Relaxed structures from a DFT study of Sn on Cu's site in Cu2O (Pn-3m)

They can include metastable forms and reference structures, such as a clean host or a free molecule. Learned potentials proposed many of the starting structures, and made any amorphous part.

A periodic cell (Cu35O18Sn, charge +1), relaxed in r2SCAN:
54
Lattice="0 -4.2466 -8.4931 -8.4931 0 4.2466 -4.2466 8.4931 0" pbc="T T T"
O -3.188 1.106 -7.501
Cu -4.198 -2.122 -6.406
Cu -2.188 0.036 -6.398
Cu -4.217 2.142 -6.392
Cu -6.303 4.267 -6.361
O -5.271 -1.043 -5.396
O -1.174 -1.027 -5.309
O -5.236 3.215 -5.308
O -9.516 3.251 -5.289
Cu -8.474 0.043 -4.253
Cu -4.271 0.065 -4.332
Cu -10.586 2.171 -4.265
Cu -6.315 2.156 -4.27
Sn -8.438 -4.223 -4.241
Cu -2.17 -2.124 -4.229
Cu -2.139 2.099 -4.241
Cu -4.169 4.229 -4.213
Cu -8.42 4.258 -4.228
Cu -6.179 -1.961 -4.104
O -7.387 1.097 -3.229
O -3.266 1.105 -3.205
O -7.416 5.302 -3.122
O -7.167 -2.928 -2.917
Cu -2.303 -0.127 -2.257
Cu -4.363 6.223 -2.255
Cu -4.251 -2.102 -2.093
Cu -6.357 0.055 -2.119
Cu -8.45 2.093 -2.134
Cu -4.296 2.135 -2.103
Cu -6.354 4.225 -2.084
Cu -8.358 -1.932 -1.964
Cu -10.429 4.381 -1.943
O -5.514 7.239 -1.262
O -5.305 -1.003 -1.052
O -9.506 3.092 -1.03
O -5.33 3.154 -1
Cu -6.538 6.249 -0.119
Cu -8.57 0.013 -0.015
Cu -4.259 0.03 0.03
Cu -6.407 2.094 0.037
Cu -2.078 2.104 0.01
Cu -4.231 4.231 -0.015
Cu -10.568 6.401 0.016
Cu -8.489 4.156 0.064
O -7.468 1.008 1.065
O -3.137 1.044 1.065
O -11.581 5.29 1.07
O -7.497 5.293 1.108
Cu -6.363 -0.001 2.123
Cu -8.48 2.104 2.129
Cu -10.551 4.22 2.138
Cu -6.387 4.247 2.107
Cu -8.508 6.4 2.154
O -9.506 3.171 3.214

A periodic cell (Cu35O18Sn, charge -1), relaxed in r2SCAN:
54
Lattice="0 -4.2466 -8.4931 -8.4931 0 4.2466 -4.2466 8.4931 0" pbc="T T T"
Sn -4.251 4.247 -8.461
O -3.119 1.001 -7.199
Cu -4.08 2.643 -6.63
Cu -4.039 -2.135 -6.415
Cu -6.214 4.07 -6.267
Cu -2.077 -0.117 -6.221
O -5.156 -1.008 -5.495
O -9.825 3.251 -5.339
O -1.03 -1.168 -5.139
O -5.314 2.907 -5.111
Cu -8.659 -0.035 -4.34
Cu -4.205 -0.024 -4.264
Cu -8.633 4.18 -4.294
Cu -2.175 -2.272 -4.208
Cu -6.096 -1.929 -4.232
Cu -10.742 2.132 -4.159
Cu -2.135 2.12 -4.227
Cu -4.267 4.14 -4.237
Cu -6.458 1.922 -4.119
O -3.21 1.074 -3.182
O -7.543 5.162 -3.195
O -7.61 0.886 -3.144
O -7.089 -2.853 -3.027
Cu -4.426 6.223 -2.278
Cu -2.266 -0.164 -2.217
Cu -6.347 0.036 -2.103
Cu -8.551 2.046 -2.084
Cu -4.21 2.176 -2.114
Cu -6.391 4.201 -2.126
Cu -8.485 6.364 -2.126
Cu -8.293 -1.988 -1.969
Cu -10.452 4.392 -2.017
O -5.609 7.09 -1.203
O -5.176 -0.927 -1.052
O -5.168 3.326 -1.06
O -9.542 3.155 -1.023
Cu -2.029 2.09 -0.054
Cu -6.323 2.294 -0.082
Cu -8.486 0.072 0.015
Cu -8.555 4.277 0.038
Cu -6.631 6.173 -0.015
Cu -10.548 6.501 -0.046
Cu -4.095 0.041 0.067
Cu -4.122 4.267 0.126
O -7.461 1.305 0.913
O -11.71 5.401 0.87
O -2.941 0.981 1.144
O -7.608 5.288 1.249
Cu -10.687 4.357 1.98
Cu -6.55 0.162 2.076
Cu -6.393 4.257 2.129
Cu -8.723 6.396 2.194
Cu -8.662 1.62 2.448
O -9.669 3.241 2.982

A periodic cell (Cu35O18Sn, atomic moments summing to 0.8 μB), relaxed in r2SCAN:
54
Lattice="0 -4.2466 -8.4931 -8.4931 0 4.2466 -4.2466 8.4931 0" pbc="T T T"
Sn -4.25 4.245 -8.482
O -3.171 1.081 -7.447
Cu -4.192 -2.13 -6.395
Cu -6.375 -0.004 -6.359
Cu -2.175 -0.017 -6.387
Cu -4.211 2.219 -6.409
Cu -6.328 4.238 -6.34
O -5.235 -1.029 -5.378
O -1.167 -1.074 -5.292
O -9.561 3.245 -5.306
O -5.271 3.209 -5.251
Cu -8.536 0.026 -4.267
Cu -4.251 0.08 -4.302
Cu -10.631 2.167 -4.268
Cu -2.182 -2.165 -4.227
Cu -2.128 2.115 -4.237
Cu -6.344 2.156 -4.224
Cu -8.465 4.242 -4.235
Cu -4.192 4.242 -4.195
Cu -6.168 -1.96 -4.115
O -7.433 1.064 -3.241
O -3.241 1.123 -3.191
O -7.436 5.259 -3.127
O -7.159 -2.927 -2.937
Cu -2.32 -0.145 -2.255
Cu -4.386 6.219 -2.246
Cu -6.381 0.044 -2.135
Cu -8.456 2.079 -2.126
Cu -4.29 2.14 -2.1
Cu -6.369 4.189 -2.084
Cu -8.504 6.372 -2.105
Cu -8.371 -1.977 -1.97
Cu -10.431 4.374 -1.963
O -5.594 7.165 -1.271
O -5.321 -1.016 -1.077
O -9.505 3.1 -1.04
O -5.309 3.164 -0.986
Cu -6.588 6.191 -0.101
Cu -8.57 -0.005 -0.023
Cu -4.286 -0.004 0.029
Cu -6.404 2.076 -0.003
Cu -2.111 2.077 0.043
Cu -4.207 4.212 0.035
Cu -10.576 6.403 0.012
Cu -8.504 4.148 0.074
O -7.48 1.023 1.028
O -3.175 0.994 1.079
O -11.596 5.311 1.073
O -7.52 5.253 1.151
Cu -6.429 -0.006 2.126
Cu -8.535 2.035 2.17
Cu -10.585 4.255 2.167
Cu -8.555 6.362 2.162
O -9.576 3.161 3.217

A periodic cell (Cu35O18Sn, charge -1), relaxed in r2SCAN:
54
Lattice="0 -4.2466 -8.4931 -8.4931 0 4.2466 -4.2466 8.4931 0" pbc="T T T"
O -2.973 1.125 -7.255
Cu -4.122 -2.082 -6.363
Cu -1.96 -0.023 -6.269
Cu -6.181 0.065 -6.296
Cu -6.274 4.271 -6.348
Cu -4.151 2.118 -6.129
O -5.216 -1.103 -5.239
O -1.005 -1.106 -5.142
O -5.274 3.266 -5.112
Cu -8.622 4.164 -4.451
Cu -8.475 -0.025 -4.395
Cu -2.217 -2.228 -4.288
Cu -10.587 2.132 -4.295
Cu -4.208 0.056 -4.203
Cu -6.262 -2.109 -4.1
Cu -6.353 2.143 -4.127
Cu -4.194 4.383 -4.121
O -7.602 5.152 -3.322
O -7.462 0.976 -3.218
O -3.178 1.202 -3.176
O -7.388 -3.166 -3.077
Cu -4.244 -2.143 -2.177
Cu -2.357 -0.16 -2.203
Cu -6.44 4.204 -2.212
Cu -4.706 6.216 -2.225
Cu -6.344 -0.024 -2.14
Cu -8.437 2.111 -2.132
Cu -4.169 2.314 -2.096
Cu -8.397 -2.104 -1.974
Cu -10.523 4.331 -2.009
O -6.271 6.717 -1.388
O -5.211 -0.991 -1.055
O -5.169 3.462 -1.059
O -9.445 3.211 -1.044
Sn -4.313 8.231 -0.177
Cu -2 2.161 -0.135
Cu -6.273 2.38 -0.073
Cu -8.443 0.138 -0.006
Cu -4.173 0.144 -0.027
Cu -10.575 2.203 -0.005
Cu -8.37 4.313 -0.03
Cu -10.606 6.541 0.026
Cu -4.122 4.403 0.147
Cu -5.931 6.479 0.568
O -7.393 1.35 0.909
O -3.039 1.151 1.037
O -7.331 5.276 1.129
O -11.688 5.565 1.16
Cu -6.419 0.166 1.957
Cu -8.487 6.368 2.039
Cu -10.584 4.401 2.078
Cu -8.769 1.455 2.344
O -9.487 3.221 2.943
O -9.698 7.42 2.946

A periodic cell (Cu35O18Sn, charge -1), relaxed in r2SCAN:
54
Lattice="0 -4.2466 -8.4931 -8.4931 0 4.2466 -4.2466 8.4931 0" pbc="T T T"
O -3.159 1.071 -7.157
Cu -4.098 2.77 -6.742
Cu -4.081 -2.14 -6.39
Cu -2.115 -0.074 -6.22
Cu -6.192 4.082 -6.241
O -5.166 -0.968 -5.498
O -9.749 3.246 -5.282
O -1.065 -1.172 -5.19
O -5.25 2.899 -5.133
Sn -8.463 -4.069 -4.29
Cu -8.666 0.002 -4.304
Cu -4.204 0.006 -4.265
Cu -2.152 -2.27 -4.196
Cu -6.061 -1.891 -4.21
Cu -4.221 4.137 -4.249
Cu -8.575 4.192 -4.234
Cu -6.408 1.937 -4.142
Cu -10.739 2.181 -4.11
O -7.57 0.924 -3.158
O -3.209 1.092 -3.164
O -7.489 5.179 -3.141
O -7.018 -2.812 -2.985
Cu -4.369 6.248 -2.277
Cu -2.256 -0.153 -2.228
Cu -6.332 0.051 -2.104
Cu -8.506 2.058 -2.069
Cu -4.21 2.182 -2.085
Cu -6.337 4.223 -2.078
Cu -8.451 6.384 -2.102
Cu -8.284 -1.981 -1.972
Cu -10.42 4.389 -1.991
O -5.526 7.169 -1.222
O -5.173 -0.921 -1.047
O -9.505 3.149 -0.994
O -5.146 3.323 -1.004
Cu -6.287 2.219 -0.084
Cu -8.487 0.029 -0.029
Cu -6.545 6.249 -0.025
Cu -10.524 6.489 -0.042
Cu -4.121 0.041 0.101
Cu -10.556 2.114 0.088
Cu -2.093 2.129 0.052
Cu -8.512 4.265 0.064
Cu -4.12 4.306 0.162
O -7.4 1.181 0.903
O -11.673 5.385 0.883
O -2.977 0.964 1.198
O -7.563 5.346 1.201
Cu -10.688 4.353 2.037
Cu -6.445 0.115 2.081
Cu -6.426 4.253 2.116
Cu -8.583 1.919 2.235
Cu -8.693 6.393 2.197
O -9.713 3.236 3.086

A periodic cell (Cu79O40Sn, charge +1), relaxed in r2SCAN:
120
Lattice="4.2466 8.4931 8.4931 8.4931 -4.2466 8.4931 4.2466 8.4931 -8.4931" pbc="T T T"
Cu 6.354 6.344 -4.235
Cu 4.278 8.485 -4.204
Cu 6.406 10.657 -4.205
O 5.271 5.294 -3.197
O 5.336 9.571 -3.172
Cu 6.338 4.241 -2.134
Cu 4.233 6.367 -2.13
Cu 8.449 6.376 -2.123
Cu 6.373 8.499 -2.104
Cu 8.495 10.59 -2.126
O 3.216 3.231 -1.139
O 7.421 11.642 -1.072
O 7.41 7.422 -1.036
Cu 6.363 2.138 0.015
Cu 4.259 4.27 -0.038
Cu 8.446 4.254 0.004
Cu 10.634 6.348 0.01
Cu 6.35 6.36 0.018
Cu 8.474 8.494 -0.002
Cu 6.357 10.598 0.001
Cu 8.493 12.699 -0.024
Cu 2.299 2.296 0.138
O 9.52 9.579 1.037
O 9.528 13.824 0.998
O 5.324 1.082 1.101
O 5.293 5.299 1.075
O 9.562 5.279 1.05
O 5.286 9.551 1.063
O 1.304 1.305 1.306
Cu 10.649 4.25 2.117
Cu 6.369 4.251 2.129
Cu 4.221 6.358 2.123
Cu 8.509 6.36 2.105
Cu 6.355 8.494 2.113
Cu 10.561 8.522 2.114
Cu 8.458 10.623 2.112
Cu 10.578 12.766 2.074
Cu 8.504 14.888 2.095
Cu 8.462 2.123 2.156
Cu 4.272 2.161 2.16
Cu 2.3 0.151 2.311
Cu 12.861 6.541 2.284
O 7.439 7.436 3.147
O 11.614 11.689 3.143
O 3.23 -1.123 3.236
O 3.198 3.233 3.206
O 7.423 3.202 3.207
O 11.72 3.206 3.188
O 11.587 7.471 3.209
O 7.401 11.659 3.198
Cu 8.483 -0.007 4.245
Cu 10.631 2.141 4.22
Cu 6.412 6.37 4.224
Cu 8.475 8.492 4.229
Cu 6.333 10.591 4.248
Cu 10.583 10.615 4.217
Cu 8.462 12.732 4.236
Cu 12.671 12.752 4.203
Cu 4.286 -0.038 4.279
Cu 6.379 2.116 4.263
Cu 4.302 4.249 4.25
Cu 8.504 4.242 4.256
Cu 10.569 6.371 4.263
Cu 12.674 8.504 4.263
O 5.335 1.042 5.327
O 9.549 1.081 5.264
O 5.391 5.291 5.294
O 9.544 5.296 5.332
O 5.269 9.515 5.296
O 9.547 9.535 5.286
O 13.764 9.525 5.316
O 13.718 13.83 5.261
Cu 4.112 6.209 6.225
Cu 14.675 12.593 6.207
Cu 10.61 0.022 6.319
Cu 8.5 10.616 6.328
Cu 8.488 -2.148 6.376
Cu 6.386 -0.028 6.389
Cu 8.507 2.116 6.362
Cu 6.415 4.225 6.373
Cu 10.617 4.236 6.374
Cu 8.492 6.381 6.382
Cu 12.746 6.369 6.371
Cu 6.372 8.501 6.364
Cu 10.601 8.486 6.362
Cu 14.84 8.451 6.359
Cu 12.696 10.601 6.363
O 15.698 11.467 7.219
O 7.453 3.161 7.443
O 11.678 3.179 7.431
O 11.667 7.426 7.414
O 7.457 7.476 7.441
O 11.649 11.684 7.423
O 7.457 -1.075 7.457
Cu 14.687 10.464 8.363
Cu 8.485 0.04 8.493
Cu 6.359 2.121 8.48
Cu 10.604 2.134 8.491
Cu 8.502 4.242 8.486
Cu 12.728 4.238 8.497
Cu 6.372 6.407 8.472
Cu 10.617 6.369 8.48
Sn 4.274 8.506 8.487
Cu 8.55 8.508 8.504
Cu 12.698 8.468 8.517
O 9.561 5.305 9.534
O 9.545 1.086 9.563
O 13.74 9.517 9.608
Cu 10.624 0.052 10.64
Cu 8.463 2.14 10.608
Cu 10.601 4.232 10.603
Cu 8.515 6.351 10.615
Cu 12.723 6.355 10.624
Cu 10.621 8.49 10.639
Cu 14.832 8.471 10.639
O 11.633 3.155 11.671
O 11.674 7.413 11.693
Cu 10.559 2.091 12.72
Cu 12.696 4.238 12.7
Cu 10.588 6.365 12.731

A periodic cell (Cu79O40Sn, charge -1), relaxed in r2SCAN:
120
Lattice="4.2466 8.4931 8.4931 8.4931 -4.2466 8.4931 4.2466 8.4931 -8.4931" pbc="T T T"
Cu 6.406 10.654 -4.29
Cu 6.397 6.325 -4.212
Cu 4.196 8.377 -4.199
O 5.274 9.577 -3.307
O 5.333 5.307 -3.123
Cu 2.129 4.251 -2.185
Cu 6.321 8.543 -2.21
Cu 8.455 10.705 -2.159
Cu 6.418 4.266 -2.067
Cu 4.221 6.356 -2.095
Cu 8.469 6.438 -2.143
O 3.34 3.273 -1.225
O 7.381 7.508 -1.124
O 7.478 11.788 -1.044
Cu 4.32 4.316 -0.072
Cu 10.706 6.339 -0.072
Cu 8.506 8.5 -0.071
Cu 6.408 10.673 -0.052
Sn 0.019 -0.003 0.02
Cu 2.382 2.319 0.008
Cu 6.357 6.442 -0.036
Cu 8.582 4.245 0.077
Cu 8.579 12.73 0.103
O 5.254 1.036 0.955
O 5.309 5.39 1.043
O 9.625 9.461 1.013
O 5.333 9.591 0.97
O 9.748 5.242 1.099
O 1.43 1.368 1.236
O 9.631 13.733 1.217
Cu 8.602 15.324 1.813
Cu 6.417 8.525 2.004
Cu 4.289 2.152 2.072
Cu 2.167 4.244 2.113
Cu 6.38 4.331 2.092
Cu 8.605 6.314 2.064
Cu 4.248 6.405 2.149
Cu 10.628 8.371 2.091
Cu 8.608 10.581 2.054
Cu 6.369 12.687 2.141
Cu 2.303 0.093 2.222
Cu 8.422 2.113 2.183
Cu 10.726 4.097 2.21
Cu 12.916 6.485 2.23
Cu 10.697 12.647 2.208
O 7.476 7.417 3.016
O 7.613 11.726 3.082
O 3.219 -1.166 3.185
O 3.276 3.23 3.186
O 7.409 3.269 3.178
O 11.614 7.309 3.214
O 11.775 11.578 3.246
O 11.662 2.942 3.355
Cu 8.497 8.44 4.146
Cu 6.443 10.732 4.083
Cu 4.228 -0.004 4.192
Cu 8.376 -0.01 4.179
Cu 6.308 2.202 4.192
Cu 4.317 4.325 4.22
Cu 6.4 6.465 4.16
Cu 8.47 4.266 4.294
Cu 10.566 6.248 4.285
Cu 12.663 8.406 4.255
Cu 10.671 10.517 4.259
Cu 8.584 12.716 4.277
Cu 12.762 12.729 4.282
Cu 10.535 1.979 4.39
O 5.312 9.786 5.132
O 5.213 1.151 5.225
O 5.365 5.422 5.26
O 9.565 9.438 5.253
O 13.711 9.503 5.285
O 13.781 13.873 5.3
O 9.37 0.957 5.372
O 9.486 5.293 5.425
Cu 6.3 0.081 6.258
Cu 4.077 6.259 6.252
Cu 12.725 6.341 6.311
Cu 10.598 8.394 6.35
Cu 6.259 8.638 6.278
Cu 8.554 10.588 6.256
Cu 14.702 12.631 6.28
Cu 8.386 2.116 6.396
Cu 10.549 4.197 6.447
Cu 6.36 4.35 6.369
Cu 8.369 6.399 6.386
Cu 14.822 8.496 6.363
Cu 12.704 10.599 6.384
Cu 8.421 -2.592 6.712
O 7.365 -1.002 7.254
O 15.6 11.385 7.277
O 7.37 3.246 7.428
O 11.663 7.351 7.418
O 7.25 7.48 7.368
O 11.647 3.149 7.484
O 11.733 11.715 7.494
Cu 8.425 -0.003 8.367
Cu 8.421 8.487 8.376
Cu 6.372 2.105 8.463
Cu 10.583 2.063 8.514
Cu 8.479 4.219 8.512
Cu 12.736 4.252 8.469
Cu 10.616 6.284 8.484
Cu 12.662 8.416 8.53
Cu 14.636 10.4 8.464
Cu 10.627 10.622 8.473
Cu 6.299 6.393 8.552
O 9.518 0.951 9.513
O 9.595 5.215 9.571
O 13.666 9.441 9.681
Cu 10.556 8.473 10.517
Cu 8.54 2.031 10.63
Cu 8.514 6.281 10.6
Cu 12.75 6.37 10.553
Cu 10.655 4.194 10.671
O 11.621 7.411 11.573
O 11.703 3.166 11.775
Cu 12.784 4.355 12.679
Cu 10.571 6.392 12.674
Cu 10.583 2.076 12.761

A periodic cell (Cu79O40Sn, atomic moments summing to 0.7 μB), relaxed in r2SCAN:
120
Lattice="4.2466 8.4931 8.4931 8.4931 -4.2466 8.4931 4.2466 8.4931 -8.4931" pbc="T T T"
Cu 6.387 6.367 -4.241
Cu 4.248 8.492 -4.194
Cu 6.415 10.671 -4.212
O 5.307 5.329 -3.188
O 5.336 9.581 -3.193
Cu 6.353 4.243 -2.133
Cu 4.238 6.377 -2.124
Cu 8.455 6.371 -2.136
Cu 6.37 8.509 -2.123
Cu 8.506 10.594 -2.129
O 3.24 3.245 -1.144
O 7.401 7.418 -1.066
O 7.445 11.669 -1.086
Cu 6.365 2.123 0.002
Cu 8.431 4.223 0.011
Sn 12.736 4.247 0.002
Cu 4.281 4.279 -0.039
Cu 10.627 6.308 0.022
Cu 6.352 6.366 0.012
Cu 4.245 8.486 0.003
Cu 8.468 8.483 -0.028
Cu 6.388 10.609 -0.029
Cu 8.495 12.724 -0.013
Cu 2.307 2.301 0.117
O 9.531 9.549 1.011
O 5.306 9.573 1.028
O 9.525 13.846 1.016
O 5.325 1.079 1.092
O 5.3 5.311 1.082
O 9.504 5.274 1.066
O 1.327 1.327 1.306
Cu 10.647 4.231 2.109
Cu 6.381 4.264 2.135
Cu 4.219 6.358 2.129
Cu 8.456 6.367 2.096
Cu 6.362 8.52 2.093
Cu 10.556 8.494 2.099
Cu 8.493 10.61 2.087
Cu 10.582 12.789 2.087
Cu 8.484 14.893 2.114
Cu 8.478 2.121 2.172
Cu 4.308 2.184 2.158
Cu 2.151 4.295 2.155
Cu 6.364 12.703 2.167
Cu 2.314 0.161 2.294
Cu 12.85 6.523 2.28
O 7.425 7.464 3.147
O 11.613 11.69 3.14
O 3.257 -1.089 3.235
O 3.228 3.237 3.212
O 7.433 3.209 3.207
O 11.691 3.176 3.241
O 11.566 7.443 3.197
O 7.477 11.668 3.188
Cu 8.478 -0.02 4.245
Cu 6.421 6.391 4.236
Cu 8.472 8.498 4.234
Cu 12.654 8.483 4.242
Cu 6.373 10.609 4.205
Cu 10.59 10.6 4.211
Cu 8.507 12.751 4.248
Cu 12.665 12.76 4.195
Cu 4.321 -0.026 4.291
Cu 6.393 2.137 4.278
Cu 10.612 2.127 4.289
Cu 8.516 4.242 4.259
Cu 4.327 4.26 4.252
Cu 10.563 6.348 4.26
O 5.369 1.048 5.346
O 9.509 1.064 5.304
O 5.415 5.299 5.298
O 9.561 5.274 5.349
O 9.552 9.532 5.287
O 13.755 9.502 5.284
O 5.291 9.562 5.25
O 13.726 13.824 5.253
Cu 4.126 6.21 6.22
Cu 14.665 12.575 6.201
Cu 10.618 0.026 6.327
Cu 14.831 8.441 6.341
Cu 8.504 10.615 6.324
Cu 12.675 10.555 6.339
Cu 8.498 -2.16 6.381
Cu 6.401 -0.049 6.403
Cu 8.492 2.123 6.401
Cu 6.428 4.246 6.392
Cu 10.627 4.22 6.401
Cu 8.529 6.374 6.396
Cu 12.766 6.382 6.366
Cu 6.32 8.506 6.396
Cu 10.603 8.473 6.359
O 15.653 11.412 7.193
O 11.684 7.429 7.413
O 7.478 7.464 7.426
O 11.655 11.657 7.404
O 7.457 -1.107 7.474
O 7.455 3.188 7.475
O 11.678 3.16 7.464
Cu 14.677 10.436 8.383
Cu 8.486 0.014 8.504
Cu 6.368 2.12 8.486
Cu 10.596 2.127 8.523
Cu 8.518 4.254 8.515
Cu 6.358 6.429 8.47
Cu 10.634 6.37 8.48
Cu 8.547 8.515 8.483
Cu 12.703 8.458 8.536
O 9.538 1.066 9.579
O 9.585 5.316 9.556
O 13.744 9.491 9.642
Cu 8.476 2.143 10.618
Cu 10.614 4.227 10.616
Cu 8.529 6.367 10.622
Cu 12.747 6.357 10.617
Cu 10.63 8.493 10.627
O 11.646 3.155 11.688
O 11.677 7.406 11.678
Cu 10.573 2.064 12.71
Cu 12.733 4.248 12.685
Cu 10.599 6.367 12.733

A periodic cell (Cu79O40Sn, charge -1), relaxed in r2SCAN:
120
Lattice="4.2466 8.4931 8.4931 8.4931 -4.2466 8.4931 4.2466 8.4931 -8.4931" pbc="T T T"
Cu 6.45 10.686 -4.209
Cu 6.457 6.381 -4.134
Cu 4.282 8.534 -4.101
O 5.41 9.608 -3.132
O 5.411 5.348 -3.023
Cu 2.176 4.28 -2.064
Cu 8.544 6.457 -2.084
Cu 6.469 4.226 -2.016
Cu 4.287 6.389 -2
Cu 6.441 8.543 -2.049
Cu 8.481 10.803 -2.034
O 3.197 3.205 -0.977
O 7.479 7.47 -0.979
O 7.432 11.897 -0.984
Cu 10.697 6.357 -0.133
Sn 8.346 16.683 -0.133
Cu 8.529 4.285 0.049
Cu 4.268 8.519 0.042
Cu 8.537 8.572 0.04
Cu 6.416 10.724 0.001
Cu 2.204 2.111 0.126
Cu 4.267 4.279 0.067
Cu 6.415 6.405 0.078
Cu 8.538 12.873 0.146
O 5.385 9.595 1.027
O 5.276 1.067 1.054
O 5.321 5.357 1.123
O 9.642 5.368 1.052
O 9.609 9.655 1.067
O 1.188 0.965 1.157
O 9.727 13.833 1.212
Cu 8.499 2.1 2.123
Cu 2.145 4.218 2.119
Cu 10.664 4.24 2.143
Cu 6.406 4.279 2.144
Cu 12.801 6.28 2.128
Cu 8.543 6.389 2.117
Cu 6.417 8.52 2.108
Cu 10.589 8.461 2.053
Cu 6.414 12.804 2.135
Cu 4.287 2.17 2.155
Cu 4.256 6.407 2.197
Cu 8.586 10.718 2.157
Cu 10.788 12.712 2.188
Cu 2.263 -0.001 2.273
Cu 8.531 14.81 2.332
O 11.55 7.254 3.05
O 7.477 3.208 3.185
O 3.274 3.271 3.233
O 7.44 7.421 3.174
O 7.575 11.839 3.199
O 3.318 -1.085 3.304
O 11.802 11.613 3.252
O 11.693 3.245 3.367
Cu 12.602 8.33 4.093
Cu 8.546 0.06 4.186
Cu 10.53 6.295 4.241
Cu 8.46 8.517 4.245
Cu 6.418 10.803 4.178
Cu 4.298 0.092 4.326
Cu 6.366 2.229 4.28
Cu 8.511 4.254 4.288
Cu 4.273 4.386 4.322
Cu 6.311 6.509 4.312
Cu 10.673 10.61 4.305
Cu 12.803 12.775 4.277
Cu 8.593 12.853 4.341
Cu 10.635 2.175 4.402
O 13.64 9.384 5.136
O 5.308 9.758 5.159
O 9.503 9.6 5.304
O 13.828 13.94 5.282
O 9.56 1.04 5.366
O 5.279 1.238 5.383
O 9.513 5.311 5.413
O 5.236 5.524 5.433
Cu 6.335 8.649 6.248
Cu 6.399 0.107 6.321
Cu 3.726 6.203 6.261
Cu 14.751 8.442 6.295
Cu 10.568 8.52 6.349
Cu 12.717 10.511 6.317
Cu 14.607 12.59 6.292
Cu 8.481 2.145 6.375
Cu 10.612 4.246 6.445
Cu 6.325 4.4 6.407
Cu 8.409 6.429 6.376
Cu 12.766 6.395 6.375
Cu 8.482 10.658 6.41
O 14.903 10.96 7.082
O 7.477 -1.062 7.214
O 7.426 3.282 7.375
O 11.623 7.425 7.383
O 7.33 7.54 7.376
O 11.669 3.189 7.528
O 11.779 11.624 7.498
Cu 8.491 -0.055 8.358
Cu 8.457 8.534 8.449
Cu 12.705 8.473 8.447
Cu 10.594 2.084 8.535
Cu 6.406 2.21 8.469
Cu 8.503 4.266 8.495
Cu 6.419 6.415 8.528
Cu 10.622 6.353 8.486
Cu 10.64 10.598 8.51
Cu 15.207 10.668 9.044
O 9.521 0.95 9.512
O 9.591 5.286 9.57
O 13.747 9.492 9.553
Cu 8.534 2.036 10.626
Cu 12.802 6.411 10.574
Cu 10.615 8.509 10.586
Cu 10.639 4.229 10.653
Cu 8.574 6.353 10.675
O 11.731 7.482 11.623
O 11.658 3.178 11.764
Cu 10.514 2.027 12.672
Cu 12.752 4.358 12.678
Cu 10.664 6.445 12.694
Cu 12.472 5.674 15.117

A periodic cell (Cu35O18Sn, charge -1), relaxed in r2SCAN:
54
Lattice="0 -4.2466 -8.4931 -8.4931 0 4.2466 -4.2466 8.4931 0" pbc="T T T"
O -3.182 1.086 -7.233
Cu -4.081 2.802 -6.763
Cu -4.091 -2.121 -6.437
Cu -2.148 -0.055 -6.281
Cu -6.191 4.125 -6.288
O -5.195 -0.973 -5.542
O -9.71 3.261 -5.304
O -1.109 -1.135 -5.225
O -5.27 2.925 -5.185
Sn -8.437 -4.029 -4.31
Cu -8.647 0.028 -4.342
Cu -4.232 0.015 -4.321
Cu -4.251 4.158 -4.285
Cu -2.187 -2.221 -4.21
Cu -6.075 -1.874 -4.229
Cu -6.409 1.964 -4.174
Cu -10.743 2.208 -4.16
Cu -8.554 4.211 -4.243
O -7.554 0.937 -3.186
O -3.227 1.094 -3.23
O -7.493 5.214 -3.138
O -7.016 -2.764 -2.968
Cu -2.283 -0.127 -2.258
Cu -4.403 6.289 -2.282
Cu -4.228 -2.084 -2.102
Cu -6.342 0.058 -2.107
Cu -8.492 2.066 -2.1
Cu -4.218 2.173 -2.135
Cu -6.342 4.233 -2.094
Cu -8.311 -1.943 -1.988
Cu -10.432 4.399 -2.01
O -5.539 7.236 -1.224
O -5.205 -0.919 -1.037
O -9.508 3.148 -1.037
O -5.165 3.294 -1.04
Cu -6.295 2.19 -0.109
Cu -6.556 6.277 -0.056
Cu -8.513 0.031 -0.038
Cu -10.587 2.118 0.015
Cu -2.071 2.164 0.006
Cu -8.529 4.263 0.03
Cu -10.564 6.5 -0.033
Cu -4.129 0.058 0.075
Cu -4.137 4.306 0.098
O -7.407 1.162 0.895
O -11.727 5.401 0.878
O -2.971 1.002 1.142
O -7.57 5.35 1.151
Cu -10.71 4.384 2.014
Cu -6.425 0.108 2.057
Cu -6.478 4.229 2.083
Cu -8.537 2.023 2.178
Cu -8.675 6.401 2.164
O -9.702 3.276 3.043
